Crystal record: BaNi2Al2 (C2/m)

This crystal was modelled from BaNi2Ga2 (C2/m) by replacing Ga by Al.

Method
Structure relaxed by r2SCAN in our DFT code. Relaxed separately: PBEsol (our DFT code).

Computing times, on virtual CPUs of a shared AMD EPYC server
Method | k-points | One run
r2SCAN (our DFT code) | 9×9×7 | 90 s on 1 CPU
PBEsol (our DFT code) | 9×9×7 | 47 s on 1 CPU
OFR2 (VASP) | 9×9×7 | not given
rSCAN (GPAW) | 9×9×7 | not given
HSE06 (our DFT code) | 7×7×6 | 62 s on 4 CPUs
PBEsol+DMFT (w2dynamics) | 8×8×6 | not given
One run is the wall time to compute the 5-atom cell from scratch, at fixed geometry with those k-points, plus any analysis of its bands, orbitals and charges, which differs between methods. DMFT's k-points and times are for primitive cells, which can have fewer atoms, and one run covers its bands and all the iterations of its loop.

A machine-learned potential finds that this structure, once disturbed, distorts and gains at least 26 meV per atom. The properties listed below are for a state with no moment on Ni. The plasma energy is the unscreened one, from the bands' slopes on the Fermi surface, which was sampled on a fine grid of its own, and not on the k-mesh. It is not the plasmon's energy, which is shifted by transitions between bands. Among metals that have been measured, Drude fits to optical data mostly come within 10% of such values for simple and noble metals. They are up to about 40% lower for transition metals and their compounds, and lower still for strongly correlated ones. The mean over directions is a root mean square. The product ρλ of resistivity and mean free path follows from the Fermi surface alone, which was sampled on a fine grid of its own, and not on the k-mesh. It assumes one mean free path λ for all electrons, and gives neither ρ nor λ by itself. The smaller it is, the less resistivity a thin film's or wire's surfaces add. As a guide to real films it is rough: among metals that have been measured, fits to resistivity against thickness match it for some, and are larger for most, at times tenfold. The mean over directions is a harmonic one.

Structure
Monoclinic, C2/m (No. 12), with a = 5.851 Å, b = 6.670 Å, c = 5.971 Å, β = 112.1°
Ni 4h (0, 0.203, 1/2)
Al 4i (0.354, 0, 0.626)
Ba 2a (0, 0, 0)

Stability
At 0 K, PBEsol finds it unstable against strain.

Properties
Formation energy (eV/atom): r2SCAN gives −0.291, PBEsol gives −0.276
Volume per atom (Å³): r2SCAN gives 21.59, PBEsol gives 19.75
Drude plasma energy (mean over directions), in eV: r2SCAN gives 3.34, PBEsol gives 3.84
Resistivity times mean free path, ρλ (mean over directions), in 10⁻¹⁶ Ω m²: r2SCAN gives 19.6, PBEsol gives 15.6

It has no band gap in r2SCAN. It has none in HSE06 either. Dynamical mean-field theory (PBEsol+DMFT in w2dynamics; U = 8.5 eV and J = 0.93 eV on Ni d) describes the paramagnet at 600 K. Such results depend on U and J. The paramagnet is a Fermi liquid. It has a mass enhancement of 1.1 and no large unscreened d moment.